Ag8Al3Ga3 (Pm)

Ag8Al3Ga3 was built from Ag4Al3 (R3m) by replacing 50% of the Al by Ga in an ordered pattern.

Structure relaxed by r2SCAN in our DFT code. Relaxed separately: the hybrid HSE06 (our DFT code) and PBEsol (our DFT code).

Computing times, on virtual CPUs of a shared Intel Xeon server
Method | k-points | One run
r2SCAN (our DFT code) | 16×9×3 | 5.6 min on 4 CPUs
r2SCAN (VASP) | 16×9×3 | not given
PBEsol (our DFT code) | 16×9×3 | 4.9 min on 2 CPUs
r2SCAN (our DFT code, second run) | 16×9×3 | 1.9 min on 4 CPUs
HSE06 (our DFT code) | 15×9×3 | 2.8 min on 16 CPUs
One run is the wall time to compute the 14-atom cell from scratch, at fixed geometry with those k-points, plus any analysis of its bands, orbitals and charges, which differs between methods.

HSE06 tends to make a metal's bands too wide and its moments too large, so a GGA is often nearer to measurement. The density of states is a broadened average over interpolated bands, and can be 20% or more from the value at the Fermi level itself. The k-mesh alone changes the proportions of a cell here by 1.2%, so axial ratios and single lattice constants are uncertain by about that much. The k-mesh alone can make changes of about 3% in the density of states, so its trend here is hardly resolved.

Monoclinic, Pm (No. 6), with a = 5.053 Å, b = 2.956 Å, c = 15.849 Å, β = 96.4°
Al 1b (0.922, 1/2, 0.2777), 1b (0.212, 1/2, 0.1354), 1b (0.354, 1/2, 0.5591)
Ga 1a (0.414, 0, 0.2753), 1a (0.719, 0, 0.1378), 1a (0.853, 0, 0.5593)
Ag 1a (0.002, 0, 0.9985), 1b (0.499, 1/2, 0.9986), 1a (0.135, 0, 0.4179), 1b (0.634, 1/2, 0.4161), 1a (0.287, 0, 0.8494), 1b (0.785, 1/2, 0.8488), 1b (0.073, 1/2, 0.6999), 1a (0.568, 0, 0.6979)

At 0 K, the machine-learned potential PET-MAD-S 1.6 finds no imaginary vibration in a supercell of 56 atoms. Its r2SCAN energy of mixing from Ag4Al3 and Ag4Ga3 in the R3m structure is +3 meV/atom.

Property | r2SCAN | HSE06 | PBEsol
Formation energy (eV/atom) | 0.009 | −0.015 | −0.043
Volume per atom (Å³) | 16.80 | 17.19 | 16.44
Density of states within 0.4 eV of E_F (states/eV per atom) | 0.27 | 0.25 | 0.29

It has no band gap in r2SCAN. It has none in HSE06 either.